Relaxed structures: MoCo2Si6

In MoCo2Si6 at 5 GPa, every Co atom was replaced by Ti, Ni or Ir. Each began in the structure of MoCo2Si6, and the atoms and the lattice relaxed at 5 GPa within its symmetry.

MoCo2Si6 (P-3m1), at 5 GPa, relaxed in PBE (VASP):
{"group": "P-3m1", "cell": {"a": 3.629, "c": 10.641}, "sites": [["Co", "2d", "1/3", "2/3", 0.6525], ["Mo", "1a", 0, 0, 0], ["Si", "2c", 0, 0, 0.2639], ["Si", "2d", "1/3", "2/3", 0.4346], ["Si", "2d", "1/3", "2/3", 0.8621]]}

MoTi2Si6 (P-3m1), at 5 GPa, relaxed in PBE (VASP):
{"group": "P-3m1", "cell": {"a": 3.532, "c": 12.759}, "sites": [["Mo", "1a", 0, 0, 0], ["Si", "2c", 0, 0, 0.2119], ["Si", "2d", "1/3", "2/3", 0.4549], ["Si", "2d", "1/3", "2/3", 0.8799], ["Ti", "2d", "1/3", "2/3", 0.6693]]}

MoNi2Si6 (P-3m1), at 5 GPa, relaxed in PBE (VASP):
{"group": "P-3m1", "cell": {"a": 3.718, "c": 10.373}, "sites": [["Mo", "1a", 0, 0, 0], ["Ni", "2d", "1/3", "2/3", 0.6523], ["Si", "2c", 0, 0, 0.2562], ["Si", "2d", "1/3", "2/3", 0.4282], ["Si", "2d", "1/3", "2/3", 0.8731]]}

MoIr2Si6 (P-3m1), at 5 GPa, relaxed in PBE (VASP):
{"group": "P-3m1", "cell": {"a": 3.788, "c": 11.07}, "sites": [["Ir", "2d", "1/3", "2/3", 0.6596], ["Mo", "1a", 0, 0, 0], ["Si", "2c", 0, 0, 0.2373], ["Si", "2d", "1/3", "2/3", 0.4363], ["Si", "2d", "1/3", "2/3", 0.8801]]}
